Relaxed structures: Mg3Nb6O11

In Mg3Nb6O11, one Nb atom in 12 was replaced by Co, Ni or Re. All runs used one cell of 40 atoms, in which the atoms and the lattice relaxed.

Co substituting for Nb in Mg3Nb6O11 (P-3m1), 1 in 12, spin-polarized, relaxed in r2SCAN:
40
Lattice="6.0234 0.0144 -0.0197 -2.9993 5.2236 0.0197 -0.049 0.0283 14.8631" pbc="T T T"
Mg -2.966 5.204 0.032
Mg 0.053 3.461 0.593
O 0.051 1.604 1.303
O 1.661 4.392 1.303
O 2.998 1.761 1.415
O -1.551 4.388 1.365
Nb 1.431 0.789 2.627
Nb 4.643 0.811 2.58
Nb 3.057 3.604 2.627
O 3.053 0.027 3.678
O 1.54 2.603 3.748
O 4.527 2.58 3.678
Nb -0.028 1.669 4.882
Nb 1.565 4.427 4.882
Co -1.754 4.505 4.864
O -0.104 3.552 5.92
O 4.576 0.85 6.112
O 1.312 0.917 6.157
O 2.886 3.643 6.157
Mg 2.956 1.785 6.822
Mg -3.006 5.228 7.429
Mg -0.033 3.511 7.935
O -0.042 1.662 8.705
O -1.619 4.426 8.723
O 1.564 4.443 8.705
O 2.974 1.775 8.799
Nb 1.361 0.833 9.993
Nb 4.593 0.84 9.979
Nb 2.983 3.643 9.993
O 2.98 0.029 11.138
O 1.482 2.637 11.149
O -1.534 2.629 11.157
Nb -0.026 1.631 12.288
Nb -1.631 4.434 12.295
Nb 1.599 4.445 12.288
O -0.012 3.499 13.492
O 1.389 0.825 13.587
O 4.59 0.842 13.575
O 3.004 3.623 13.587
Mg 2.984 1.769 14.289

Co substituting for Nb in Mg3Nb6O11 (P-3m1), 1 in 12, spin-polarized, relaxed in PBEsol:
40
Lattice="5.996 0.0108 -0.0159 -2.9887 5.198 0.0159 -0.0394 0.0227 14.848" pbc="T T T"
Mg -2.957 5.18 0.029
Mg 0.048 3.445 0.594
O 0.046 1.595 1.313
O 1.649 4.371 1.313
O 2.974 1.755 1.421
O -1.548 4.366 1.373
Nb 1.426 0.788 2.632
Nb 4.61 0.811 2.583
Nb 3.038 3.58 2.632
O 3.026 0.017 3.692
O 1.532 2.588 3.747
O 4.506 2.579 3.692
Co -1.763 4.49 4.848
Nb -0.028 1.663 4.87
Nb 1.553 4.401 4.87
O -0.098 3.529 5.913
O 4.565 0.837 6.103
O 1.318 0.891 6.13
O 2.895 3.622 6.13
Mg 2.952 1.768 6.806
Mg -2.986 5.196 7.417
Mg -0.026 3.487 7.923
O -0.03 1.647 8.703
O -1.604 4.399 8.721
O 1.566 4.411 8.703
O 2.97 1.758 8.784
Nb 1.37 0.826 9.985
Nb 4.575 0.831 9.973
Nb 2.977 3.609 9.985
O -1.52 2.61 11.143
O 1.482 2.617 11.136
O -0.013 5.22 11.143
Nb -0.019 1.625 12.272
Nb -1.613 4.404 12.277
Nb 1.591 4.413 12.272
O -0.008 3.477 13.479
O 1.388 0.817 13.564
O 4.576 0.83 13.554
O 2.994 3.599 13.564
Mg 2.977 1.754 14.277

Co substituting for Nb in Mg3Nb6O11 (P-3m1), 1 in 12, spin-polarized, relaxed in r2SCAN+rVV10:
40
Lattice="6.0089 0.0145 -0.0186 -2.9919 5.211 0.0186 -0.0462 0.0267 14.8319" pbc="T T T"
Mg -2.959 5.192 0.032
Mg 0.051 3.454 0.591
O 0.049 1.603 1.297
O 1.653 4.382 1.297
O 2.99 1.758 1.411
O -1.547 4.377 1.358
Nb 1.427 0.789 2.62
Nb 4.629 0.811 2.576
Nb 3.047 3.596 2.62
O 3.042 0.026 3.675
O 1.536 2.597 3.741
O 4.516 2.579 3.675
Nb -0.027 1.665 4.873
Nb 1.561 4.416 4.873
Co -1.747 4.492 4.851
O -0.106 3.545 5.908
O 4.567 0.847 6.106
O 1.315 0.913 6.145
O 2.884 3.631 6.145
Mg 2.953 1.779 6.807
Mg -2.994 5.212 7.411
Mg -0.03 3.501 7.914
O -0.038 1.659 8.683
O -1.609 4.413 8.701
O 1.561 4.429 8.683
O 2.97 1.769 8.778
Nb 1.361 0.83 9.97
Nb 4.584 0.837 9.957
Nb 2.979 3.631 9.97
O 2.975 0.027 11.115
O -1.528 2.621 11.133
O 1.481 2.629 11.125
Nb -0.023 1.627 12.264
Nb -1.624 4.421 12.27
Nb 1.596 4.432 12.264
O -0.01 3.489 13.465
O 1.389 0.823 13.562
O 4.579 0.84 13.55
O 2.999 3.611 13.562
Mg 2.979 1.764 14.262

Ni substituting for Nb in Mg3Nb6O11 (P-3m1), 1 in 12, relaxed in r2SCAN (doubtful: the result may have an error that comes from the set-up or the analysis):
40
Lattice="6.0387 0.0186 -0.0444 -3.0032 5.239 0.0444 -0.1104 0.0638 14.8583" pbc="T T T"
Mg -2.933 5.198 0.063
Mg 0.071 3.464 0.613
O 0.089 1.592 1.284
O 1.701 4.384 1.284
O 3.066 1.735 1.399
O -1.531 4.389 1.399
Nb 1.473 0.803 2.624
Nb 4.706 0.788 2.551
Nb 3.077 3.581 2.624
O 3.094 0.028 3.612
O 4.558 2.564 3.612
O 1.53 2.622 3.75
Ni -2.132 4.736 4.798
Nb -0.078 1.755 4.899
Nb 1.476 4.448 4.899
O -0.107 3.567 5.958
O 4.526 0.892 6.077
O 1.253 0.978 6.184
O 2.815 3.684 6.184
Mg 2.913 1.823 6.81
Mg -3.056 5.27 7.443
Mg -0.074 3.548 7.95
O -0.088 1.692 8.723
O 1.526 4.487 8.723
O 2.94 1.807 8.807
O -1.663 4.465 8.753
Nb 1.326 0.86 9.99
Nb 4.568 0.867 9.965
Nb 2.954 3.679 9.99
O -1.573 2.658 11.173
O 1.45 2.668 11.151
O -0.053 5.291 11.173
Nb -0.058 1.657 12.293
Nb -1.669 4.469 12.312
Nb 1.571 4.479 12.293
O 4.572 0.865 13.546
O -0.043 3.53 13.491
O 1.363 0.845 13.577
O 2.986 3.655 13.577
Mg 2.967 1.792 14.273

Ni substituting for Nb in Mg3Nb6O11 (P-3m1), 1 in 12, relaxed in PBEsol (doubtful: the result may have an error that comes from the set-up or the analysis):
40
Lattice="6.0147 0.0135 -0.043 -2.9957 5.2157 0.043 -0.1068 0.0617 14.8475" pbc="T T T"
Mg -2.923 5.174 0.063
Mg 0.066 3.448 0.616
O 0.088 1.583 1.29
O 1.692 4.362 1.29
O 3.056 1.722 1.401
O -1.528 4.368 1.407
Nb 1.472 0.804 2.626
Nb 4.683 0.782 2.552
Nb 3.059 3.553 2.626
O 3.077 0.023 3.613
O 4.538 2.553 3.613
O 1.524 2.606 3.751
Ni -2.137 4.72 4.783
Nb -0.08 1.753 4.89
Nb 1.461 4.422 4.89
O -0.121 3.556 5.945
O 4.508 0.883 6.066
O 1.245 0.974 6.177
O 2.798 3.664 6.177
Mg 2.903 1.81 6.801
Mg -0.053 0.031 7.393
Mg -0.072 3.528 7.935
O -0.084 1.682 8.729
O 1.52 4.461 8.729
O 2.933 1.793 8.803
O -1.656 4.442 8.758
Nb 1.33 0.855 9.985
Nb 4.548 0.861 9.962
Nb 2.944 3.65 9.985
O 1.447 2.651 11.143
O -1.565 2.643 11.165
O -0.052 5.263 11.165
Nb -0.054 1.653 12.281
Nb -1.655 4.442 12.299
Nb 1.56 4.45 12.281
O 4.559 0.854 13.526
O -0.042 3.51 13.479
O 1.361 0.837 13.556
O 2.975 3.632 13.556
Mg 2.96 1.777 14.264

Ni substituting for Nb in Mg3Nb6O11 (P-3m1), 1 in 12, relaxed in r2SCAN+rVV10 (doubtful: the result may have an error that comes from the set-up or the analysis):
40
Lattice="6.0231 0.0192 -0.0445 -2.9949 5.2258 0.0445 -0.1105 0.0638 14.8262" pbc="T T T"
Mg -2.925 5.185 0.063
Mg 0.069 3.457 0.611
O 0.087 1.591 1.279
O 1.694 4.374 1.279
O 3.057 1.732 1.395
O -1.526 4.378 1.393
Nb 4.692 0.788 2.545
Nb 1.468 0.802 2.618
Nb 3.068 3.572 2.618
O 3.082 0.026 3.607
O 4.547 2.562 3.607
O 1.526 2.615 3.743
Ni -2.121 4.721 4.789
Nb -0.078 1.751 4.89
Nb 1.473 4.437 4.89
O -0.116 3.564 5.944
O 4.516 0.89 6.069
O 1.255 0.974 6.173
O 2.812 3.671 6.173
Mg 2.909 1.817 6.796
Mg -3.045 5.255 7.427
Mg -0.073 3.539 7.928
O -0.087 1.69 8.699
O -1.655 4.452 8.732
O 1.521 4.475 8.699
O 2.933 1.803 8.785
Nb 4.556 0.866 9.941
Nb 1.324 0.859 9.966
Nb 2.947 3.669 9.966
O -1.569 2.651 11.148
O 1.447 2.661 11.127
O -0.052 5.278 11.148
Nb -0.058 1.655 12.268
Nb -1.664 4.457 12.286
Nb 1.566 4.468 12.268
O 4.558 0.865 13.52
O -0.042 3.521 13.464
O 1.361 0.844 13.551
O 2.978 3.644 13.551
Mg 2.958 1.789 14.244

Re substituting for Nb in Mg3Nb6O11 (P-3m1), 1 in 12, relaxed in r2SCAN:
40
Lattice="6.0365 -0.0021 -0.0024 -3.0201 5.2267 0.0024 -0.0059 0.0034 14.8862" pbc="T T T"
Mg -3.015 5.224 0.01
Mg 0.009 3.478 0.581
O 0.007 1.622 1.295
O -1.595 4.404 1.311
O 1.615 4.408 1.295
O 2.994 1.755 1.438
Nb 1.388 0.798 2.611
Nb 4.638 0.805 2.603
Nb 3.02 3.623 2.611
O -1.49 2.63 3.757
O 1.546 2.591 3.755
O -0.006 5.2 3.757
Re -1.697 4.463 4.795
Nb -0.011 1.617 4.851
Nb 1.611 4.426 4.851
O -0.076 3.527 5.969
O 1.406 0.803 6.152
O 4.649 0.799 6.164
O 3.024 3.605 6.152
Mg 3.029 1.734 6.841
Mg -2.997 5.213 7.438
Mg -0.015 3.492 7.979
O 0 1.638 8.717
O -1.603 4.409 8.732
O 1.598 4.405 8.717
O 3.014 1.743 8.816
Nb 1.395 0.811 10.019
Nb 4.636 0.807 10.011
Nb 3.012 3.611 10.019
O 3.015 0.003 11.16
O 1.505 2.614 11.164
O 4.522 2.612 11.16
Nb -0.006 1.616 12.304
Nb -1.626 4.422 12.306
Nb 1.614 4.421 12.304
O -0.005 3.486 13.5
O 1.41 0.817 13.604
O 4.617 0.817 13.603
O 3.014 3.595 13.604
Mg 3.012 1.744 14.331

Re substituting for Nb in Mg3Nb6O11 (P-3m1), 1 in 12, relaxed in PBEsol:
40
Lattice="6.0099 -0.0047 -0.0007 -3.009 5.2024 0.0007 -0.0016 0.0009 14.8788" pbc="T T T"
Mg -3.007 5.201 0.007
Mg 0.006 3.462 0.582
O 0.003 1.613 1.305
O -1.593 4.385 1.315
O 1.605 4.389 1.305
O 2.978 1.746 1.439
Nb 1.386 0.797 2.611
Nb 4.609 0.804 2.608
Nb 3.004 3.599 2.611
O -1.486 2.626 3.764
O 1.537 2.578 3.75
O -0.016 5.171 3.764
Nb -0.007 1.612 4.845
Re -1.685 4.438 4.788
Nb 1.602 4.398 4.845
O -0.073 3.507 5.965
O 1.407 0.787 6.133
O 3.023 3.586 6.133
O 4.636 0.789 6.157
Mg 3.024 1.719 6.835
Mg -2.984 5.188 7.438
Mg -0.013 3.473 7.975
O 0.005 1.627 8.722
O -1.595 4.386 8.737
O 1.594 4.38 8.722
O 3.004 1.731 8.808
Nb 1.398 0.808 10.018
Nb 4.612 0.802 10.01
Nb 3 3.583 10.018
O 3.005 0 11.155
O 1.5 2.599 11.158
O 4.504 2.596 11.155
Nb -0.004 1.614 12.294
Nb -1.612 4.396 12.296
Nb 1.602 4.394 12.294
O -0.005 3.468 13.494
O 1.405 0.812 13.586
O 4.6 0.809 13.587
O 3 3.575 13.586
Mg 3.001 1.732 14.323

Re substituting for Nb in Mg3Nb6O11 (P-3m1), 1 in 12, relaxed in r2SCAN+rVV10:
40
Lattice="6.0227 -0.0022 -0.0021 -3.0132 5.2147 0.0021 -0.0053 0.0031 14.8539" pbc="T T T"
Mg -3.009 5.212 0.01
Mg 0.009 3.47 0.579
O 0.006 1.62 1.289
O -1.59 4.393 1.305
O 1.609 4.397 1.289
O 2.987 1.751 1.433
Nb 1.385 0.797 2.604
Nb 4.625 0.805 2.597
Nb 3.012 3.614 2.604
O -1.488 2.625 3.749
O 1.542 2.585 3.748
O -0.008 5.189 3.749
Nb -0.011 1.614 4.842
Nb 1.606 4.415 4.842
Re -1.693 4.452 4.786
O -0.077 3.52 5.957
O 1.406 0.802 6.141
O 3.018 3.594 6.141
O 4.637 0.798 6.155
Mg 3.023 1.729 6.827
Mg -2.989 5.201 7.423
Mg -0.014 3.483 7.959
O 0.001 1.636 8.694
O -1.596 4.397 8.71
O 1.593 4.393 8.694
O 3.008 1.738 8.794
Nb 1.393 0.809 9.996
Nb 4.625 0.805 9.987
Nb 3.006 3.601 9.996
O 3.009 0.002 11.136
O 1.502 2.608 11.14
O 4.512 2.606 11.136
Nb -0.005 1.613 12.279
Nb -1.62 4.41 12.28
Nb 1.61 4.41 12.279
O -0.005 3.478 13.473
O 1.409 0.816 13.578
O 4.606 0.816 13.577
O 3.007 3.584 13.578
Mg 3.006 1.739 14.301
